Relaxed structures: Ba3Cd2Sb4

A uniaxial stress strained Ba3Cd2Sb4 along [010]. Positive strain is tensile. The atoms and the rest of the lattice relaxed, so that the only stress is the imposed one.

Ba3Cd2Sb4 (C2/m), relaxed in PBE (VASP):
{"group": "C2/m", "cell": {"a": 18.134, "b": 4.933, "c": 7.823, "beta": 112.01}, "sites": [["Ba", "2a", 0, 0, 0], ["Ba", "4i", 0.1425, 0, 0.5925], ["Cd", "4i", 0.1678, 0.5, 0.9709], ["Sb", "4i", 0.002, 0.5, 0.685], ["Sb", "4i", 0.2071, 0, 0.1966]]}

Ba3Cd2Sb4 (C2/m), -1% uniaxial strain along [010], relaxed in PBE (VASP):
{"group": "C2/m", "cell": {"a": 18.167, "b": 4.883, "c": 7.863, "beta": 111.99}, "sites": [["Ba", "2a", 0, 0, 0], ["Ba", "4i", 0.1422, 0, 0.5904], ["Cd", "4i", 0.1685, 0.5, 0.9705], ["Sb", "4i", 0.003, 0.5, 0.6853], ["Sb", "4i", 0.2069, 0, 0.1974]]}

Ba3Cd2Sb4 (C2/m), +1% uniaxial strain along [010], relaxed in PBE (VASP):
{"group": "C2/m", "cell": {"a": 18.1, "b": 4.982, "c": 7.785, "beta": 112.02}, "sites": [["Ba", "2a", 0, 0, 0], ["Ba", "4i", 0.1428, 0, 0.5946], ["Cd", "4i", 0.167, 0.5, 0.971], ["Sb", "4i", 0.0008, 0.5, 0.6847], ["Sb", "4i", 0.2073, 0, 0.1956]]}

Ba3Cd2Sb4 (C2/m), +2% uniaxial strain along [010], relaxed in PBE (VASP) (doubtful):
{"group": "C2/m", "cell": {"a": 18.062, "b": 5.031, "c": 7.745, "beta": 112.02}, "sites": [["Ba", "2a", 0, 0, 0], ["Ba", "4i", 0.1431, 0, 0.5966], ["Cd", "4i", 0.166, 0.5, 0.9709], ["Sb", "4i", 0.0004, 0.5, 0.3155], ["Sb", "4i", 0.2075, 0, 0.1943]]}

Ba3Cd2Sb4 (C2/m), +2% uniaxial strain along [010], other dimensions held, relaxed in PBE (VASP):
{"group": "C2/m", "cell": {"a": 18.134, "b": 5.031, "c": 7.823, "beta": 112.01}, "sites": [["Ba", "2a", 0, 0, 0], ["Ba", "4i", 0.143, 0, 0.5952], ["Cd", "4i", 0.1668, 0.5, 0.9702], ["Sb", "4i", 0.0005, 0.5, 0.6841], ["Sb", "4i", 0.2071, 0, 0.1934]]}
